Relaxed structures: Ti6PtTe2

In Ti6PtTe2, every Pt atom was replaced by Ru, Rh or Sn. Each began in the structure of Ti6PtTe2, and the atoms and the lattice relaxed within its symmetry.

Ti6PtTe2 (P-62m), relaxed in SCAN (VASP):
{"group": "P-62m", "cell": {"a": 7.223, "c": 3.552}, "sites": [["Pt", "1a", 0, 0, 0], ["Te", "2d", "1/3", "2/3", 0.5], ["Ti", "3f", 0, 0.406, 0], ["Ti", "3g", 0, 0.7513, 0.5]]}

Ti6PtTe2 (P-62m), relaxed in mBEEF (VASP):
{"group": "P-62m", "cell": {"a": 7.209, "c": 3.546}, "sites": [["Pt", "1a", 0, 0, 0], ["Te", "2d", "1/3", "2/3", 0.5], ["Ti", "3f", 0, 0.4058, 0], ["Ti", "3g", 0, 0.7498, 0.5]]}

Ti6RuTe2 (P-62m), relaxed in PBEsol (our DFT code):
{"group": "P-62m", "cell": {"a": 7.302, "c": 3.375}, "sites": [["Ru", "1a", 0, 0, 0], ["Te", "2d", "1/3", "2/3", 0.5], ["Ti", "3f", 0, 0.3981, 0], ["Ti", "3g", 0, 0.7494, 0.5]]}

Ti6RuTe2 (P-62m), relaxed in SCAN (VASP):
{"group": "P-62m", "cell": {"a": 7.336, "c": 3.402}, "sites": [["Ru", "1a", 0, 0, 0], ["Te", "2d", "1/3", "2/3", 0.5], ["Ti", "3f", 0, 0.4044, 0], ["Ti", "3g", 0, 0.7503, 0.5]]}

Ti6RuTe2 (P-62m), relaxed in mBEEF (VASP):
{"group": "P-62m", "cell": {"a": 7.319, "c": 3.389}, "sites": [["Ru", "1a", 0, 0, 0], ["Te", "2d", "1/3", "2/3", 0.5], ["Ti", "3f", 0, 0.4036, 0], ["Ti", "3g", 0, 0.7499, 0.5]]}

Ti6RhTe2 (P-62m), relaxed in PBEsol (our DFT code):
{"group": "P-62m", "cell": {"a": 7.247, "c": 3.435}, "sites": [["Rh", "1a", 0, 0, 0], ["Te", "2d", "1/3", "2/3", 0.5], ["Ti", "3f", 0, 0.4015, 0], ["Ti", "3g", 0, 0.751, 0.5]]}

Ti6RhTe2 (P-62m), relaxed in SCAN (VASP):
{"group": "P-62m", "cell": {"a": 7.275, "c": 3.468}, "sites": [["Rh", "1a", 0, 0, 0], ["Te", "2d", "1/3", "2/3", 0.5], ["Ti", "3f", 0, 0.4056, 0], ["Ti", "3g", 0, 0.752, 0.5]]}

Ti6RhTe2 (P-62m), relaxed in mBEEF (VASP):
{"group": "P-62m", "cell": {"a": 7.252, "c": 3.465}, "sites": [["Rh", "1a", 0, 0, 0], ["Te", "2d", "1/3", "2/3", 0.5], ["Ti", "3f", 0, 0.4054, 0], ["Ti", "3g", 0, 0.751, 0.5]]}

Ti6SnTe2 (P-62m), spin-polarized, relaxed in PBEsol (our DFT code):
{"group": "P-62m", "cell": {"a": 7.143, "c": 3.75}, "sites": [["Sn", "1a", 0, 0, 0], ["Te", "2d", "1/3", "2/3", 0.5], ["Ti", "3f", 0, 0.4096, 0], ["Ti", "3g", 0, 0.7415, 0.5]]}

Ti6SnTe2 (P-62m), spin-polarized, relaxed in SCAN (VASP):
{"group": "P-62m", "cell": {"a": 7.186, "c": 3.766}, "sites": [["Sn", "1a", 0, 0, 0], ["Te", "2d", "1/3", "2/3", 0.5], ["Ti", "3f", 0, 0.4126, 0], ["Ti", "3g", 0, 0.7408, 0.5]]}

Ti6SnTe2 (P-62m), spin-polarized, relaxed in mBEEF (VASP):
{"group": "P-62m", "cell": {"a": 7.215, "c": 3.718}, "sites": [["Sn", "1a", 0, 0, 0], ["Te", "2d", "1/3", "2/3", 0.5], ["Ti", "3f", 0, 0.4077, 0], ["Ti", "3g", 0, 0.7376, 0.5]]}
